Relaxed structures: HfZr2TiN4

In HfZr2TiN4, every Hf atom was replaced by V, Mo or Ta. Each began in the structure of HfZr2TiN4, and the atoms and the lattice relaxed within its symmetry.

HfZr2TiN4 (Cmmm), relaxed in r2SCAN (our DFT code) (doubtful: the k-mesh, or the interpolation on it, may be too coarse):
{"group": "Cmmm", "cell": {"a": 6.347, "b": 9.0, "c": 3.191}, "sites": [["Hf", "2a", 0, 0, 0], ["N", "4h", 0.2478, 0.5, 0.5], ["N", "4i", 0, 0.2508, 0], ["Ti", "2b", 0, 0.5, 0], ["Zr", "4f", 0.25, 0.25, 0.5]]}

HfZr2TiN4 (Cmmm), relaxed in PBEsol (our DFT code) (doubtful: the k-mesh, or the interpolation on it, may be too coarse):
{"group": "Cmmm", "cell": {"a": 6.302, "b": 8.936, "c": 3.168}, "sites": [["Hf", "2a", 0, 0, 0], ["N", "4h", 0.2455, 0.5, 0.5], ["N", "4i", 0, 0.2521, 0], ["Ti", "2b", 0, 0.5, 0], ["Zr", "4f", 0.25, 0.25, 0.5]]}

HfZr2TiN4 (Cmmm), relaxed in HSE06 (our DFT code):
{"group": "Cmmm", "cell": {"a": 6.324, "b": 8.952, "c": 3.173}, "sites": [["Hf", "2a", 0, 0, 0], ["N", "4h", 0.2456, 0.5, 0.5], ["N", "4i", 0, 0.2521, 0], ["Ti", "2b", 0, 0.5, 0], ["Zr", "4f", 0.25, 0.25, 0.5]]}

HfZr2TiN4 (Cmmm), relaxed in HISS (our DFT code):
{"group": "Cmmm", "cell": {"a": 6.31, "b": 8.934, "c": 3.167}, "sites": [["Hf", "2a", 0, 0, 0], ["N", "4h", 0.2461, 0.5, 0.5], ["N", "4i", 0, 0.2516, 0], ["Ti", "2b", 0, 0.5, 0], ["Zr", "4f", 0.25, 0.25, 0.5]]}

HfZr2TiN4 (Cmmm), relaxed in optB88-vdW (CP2K) (doubtful: the k-mesh, or the interpolation on it, may be too coarse):
{"group": "Cmmm", "cell": {"a": 6.352, "b": 9.011, "c": 3.197}, "sites": [["Hf", "2a", 0, 0, 0], ["N", "4h", 0.2496, 0, 0.5], ["N", "4i", 0, 0.2495, 0], ["Ti", "2b", 0, 0.5, 0], ["Zr", "4f", 0.25, 0.25, 0.5]]}

VZr2TiN4 (Cmmm), spin-polarized, relaxed in PBEsol (our DFT code):
{"group": "Cmmm", "cell": {"a": 6.201, "b": 8.758, "c": 3.109}, "sites": [["N", "4h", 0.2487, 0.5, 0.5], ["N", "4i", 0, 0.2518, 0], ["Ti", "2b", 0, 0.5, 0], ["V", "2a", 0, 0, 0], ["Zr", "4f", 0.25, 0.25, 0.5]]}

MoZr2TiN4 (Cmmm), unstable to distortion according to a learned potential, relaxed in PBEsol (our DFT code) (doubtful: the k-mesh, or the interpolation on it, may be too coarse):
{"group": "Cmmm", "cell": {"a": 6.254, "b": 8.817, "c": 3.109}, "sites": [["Mo", "2a", 0, 0, 0], ["N", "4h", 0.2385, 0.5, 0.5], ["N", "4i", 0, 0.2583, 0], ["Ti", "2b", 0, 0.5, 0], ["Zr", "4f", 0.25, 0.25, 0.5]]}

MoZr2TiN4 (Cmmm), unstable to distortion according to a learned potential, relaxed in HSE06 (our DFT code):
{"group": "Cmmm", "cell": {"a": 6.259, "b": 8.805, "c": 3.129}, "sites": [["Mo", "2a", 0, 0, 0], ["N", "4h", 0.2307, 0.5, 0.5], ["N", "4i", 0, 0.2641, 0], ["Ti", "2b", 0, 0.5, 0], ["Zr", "4f", 0.25, 0.25, 0.5]]}

MoZr2TiN4 (Cmmm), unstable to distortion according to a learned potential, relaxed in HISS (our DFT code):
{"group": "Cmmm", "cell": {"a": 6.257, "b": 8.787, "c": 3.12}, "sites": [["Mo", "2a", 0, 0, 0], ["N", "4h", 0.2285, 0.5, 0.5], ["N", "4i", 0, 0.2657, 0], ["Ti", "2b", 0, 0.5, 0], ["Zr", "4f", 0.25, 0.25, 0.5]]}

TaZr2TiN4 (Cmmm), relaxed in PBEsol (our DFT code) (doubtful: the k-mesh, or the interpolation on it, may be too coarse):
{"group": "Cmmm", "cell": {"a": 6.276, "b": 8.852, "c": 3.135}, "sites": [["N", "4h", 0.2477, 0.5, 0.5], ["N", "4i", 0, 0.2513, 0], ["Ta", "2a", 0, 0, 0], ["Ti", "2b", 0, 0.5, 0], ["Zr", "4f", 0.25, 0.25, 0.5]]}

TaZr2TiN4 (Cmmm), relaxed in HSE06 (our DFT code):
{"group": "Cmmm", "cell": {"a": 6.291, "b": 8.873, "c": 3.133}, "sites": [["N", "4h", 0.246, 0.5, 0.5], ["N", "4i", 0, 0.2529, 0], ["Ta", "2a", 0, 0, 0], ["Ti", "2b", 0, 0.5, 0], ["Zr", "4f", 0.25, 0.25, 0.5]]}

TaZr2TiN4 (Cmmm), relaxed in optB88-vdW (CP2K) (doubtful: the k-mesh, or the interpolation on it, may be too coarse):
{"group": "Cmmm", "cell": {"a": 6.331, "b": 8.933, "c": 3.164}, "sites": [["N", "4h", 0.2492, 0, 0.5], ["N", "4i", 0, 0.2496, 0], ["Ta", "2a", 0, 0, 0], ["Ti", "2b", 0, 0.5, 0], ["Zr", "4f", 0.25, 0.25, 0.5]]}

VZr2TiN4 (Cmmm), held on the lattice of HfZr2TiN4, spin-polarized, relaxed in r2SCAN (our DFT code) (doubtful):
{"group": "Cmmm", "cell": {"a": 6.347, "b": 9.0, "c": 3.191}, "sites": [["N", "4h", 0.2429, 0.5, 0.5], ["N", "4i", 0, 0.2524, 0], ["Ti", "2b", 0, 0.5, 0], ["V", "2a", 0, 0, 0], ["Zr", "4f", 0.25, 0.25, 0.5]]}

VZr2TiN4 (Cmmm), held on the lattice of HfZr2TiN4, spin-polarized, relaxed in PBEsol (our DFT code):
{"group": "Cmmm", "cell": {"a": 6.302, "b": 8.936, "c": 3.168}, "sites": [["N", "4h", 0.2478, 0.5, 0.5], ["N", "4i", 0, 0.252, 0], ["Ti", "2b", 0, 0.5, 0], ["V", "2a", 0, 0, 0], ["Zr", "4f", 0.25, 0.25, 0.5]]}
